Relaxed structures: ScGa2AlO6

One point defect at a time was put into ScGa2AlO6: Al vacancy; Ga vacancy (site 2 of 2). The perfect cell has 40 atoms. Its lattice was held, and the atoms relaxed.

A neutral Al vacancy in ScGa2AlO6 (R3), 40-atom cell, spin-polarized, relaxed in PBE (Quantum ESPRESSO):
{"group": "R3", "cell": {"a": 10.161, "c": 13.552}, "sites": [["Al", "9b", 0.1664, 0.8326, 0.1837], ["Ga", "3a", 0, 0, 0.3609], ["Ga", "3a", 0, 0, 0.6522], ["Ga", "9b", 0.1685, 0.3445, 0.6912], ["Ga", "9b", 0.1706, 0.8283, 0.9767], ["O", "9b", 0.0008, 0.1733, 0.5785], ["O", "9b", 0.0023, 0.6631, 0.2465], ["O", "9b", 0.0073, 0.3585, 0.7566], ["O", "9b", 0.0136, 0.1626, 0.2533], ["O", "9b", 0.0188, 0.855, 0.7389], ["O", "9b", 0.02, 0.8278, 0.0845], ["O", "9b", 0.1513, 0.4694, 0.591], ["O", "9b", 0.1734, 0.6895, 0.0859], ["Sc", "3a", 0, 0, 0.1458], ["Sc", "9b", 0.1735, 0.822, 0.4762]]}

A neutral Ga vacancy (site 2 of 2) in ScGa2AlO6 (R3), 40-atom cell, spin-polarized, relaxed in PBE (Quantum ESPRESSO):
{"group": "R3", "cell": {"a": 10.161, "c": 13.552}, "sites": [["Al", "3a", 0, 0, 0.8383], ["Al", "9b", 0.005, 0.5039, 0.8508], ["Ga", "3a", 0, 0, 0.3542], ["Ga", "9b", 0.0031, 0.5002, 0.6414], ["Ga", "9b", 0.0102, 0.5087, 0.3542], ["O", "9b", 0.0019, 0.6798, 0.5874], ["O", "9b", 0.0057, 0.2071, 0.5848], ["O", "9b", 0.0066, 0.1581, 0.2516], ["O", "9b", 0.0125, 0.8545, 0.7606], ["O", "9b", 0.0144, 0.3174, 0.083], ["O", "9b", 0.0148, 0.8203, 0.085], ["O", "9b", 0.17, 0.0126, 0.9162], ["O", "9b", 0.1809, 0.1502, 0.4234], ["Sc", "3a", 0, 0, 0.1369], ["Sc", "9b", 0.0021, 0.4989, 0.1377]]}
